Relaxed structures: HfTiGe2

A uniaxial stress strained HfTiGe2 along [001]. Positive strain is tensile. Indices refer to the conventional cell of the ordered crystal (Pmma). The atoms and the rest of the lattice relaxed, so that the only stress is the imposed one.

HfTiGe2 (Pmma), relaxed in PBEsol (VASP):
{"group": "Pmma", "cell": {"a": 7.549, "b": 3.79, "c": 4.727}, "sites": [["Ge", "2a", 0, 0, 0], ["Ge", "2d", 0, 0.5, 0.5], ["Hf", "2e", 0.25, 0, 0.5192], ["Ti", "2f", 0.25, 0.5, 0.0187]]}

HfTiGe2 (Pmma), -1.2% uniaxial strain along [001], relaxed in PBEsol (VASP):
{"group": "Pmma", "cell": {"a": 7.585, "b": 3.794, "c": 4.67}, "sites": [["Ge", "2a", 0, 0, 0], ["Ge", "2d", 0, 0.5, 0.5], ["Hf", "2e", 0.25, 0, 0.5173], ["Ti", "2f", 0.25, 0.5, 0.0172]]}

HfTiGe2 (Pmma), -2.4% uniaxial strain along [001], relaxed in PBEsol (VASP):
{"group": "Pmma", "cell": {"a": 7.622, "b": 3.801, "c": 4.613}, "sites": [["Ge", "2a", 0, 0, 0], ["Ge", "2d", 0, 0.5, 0.5], ["Hf", "2e", 0.25, 0, 0.5147], ["Ti", "2f", 0.25, 0.5, 0.0149]]}

HfTiGe2 (Pmma), -3.6% uniaxial strain along [001], relaxed in PBEsol (VASP):
{"group": "Pmma", "cell": {"a": 7.659, "b": 3.81, "c": 4.556}, "sites": [["Ge", "2a", 0, 0, 0], ["Ge", "2d", 0, 0.5, 0.5], ["Hf", "2e", 0.25, 0, 0.504], ["Ti", "2f", 0.25, 0.5, 0.0041]]}

HfTiGe2 (Pmma), -3.6% uniaxial strain along [001], other dimensions held, relaxed in PBEsol (VASP):
{"group": "Pmma", "cell": {"a": 7.549, "b": 3.79, "c": 4.556}, "sites": [["Ge", "2a", 0, 0, 0], ["Ge", "2d", 0, 0.5, 0.5], ["Hf", "2e", 0.25, 0, 0.5087], ["Ti", "2f", 0.25, 0.5, 0.0089]]}
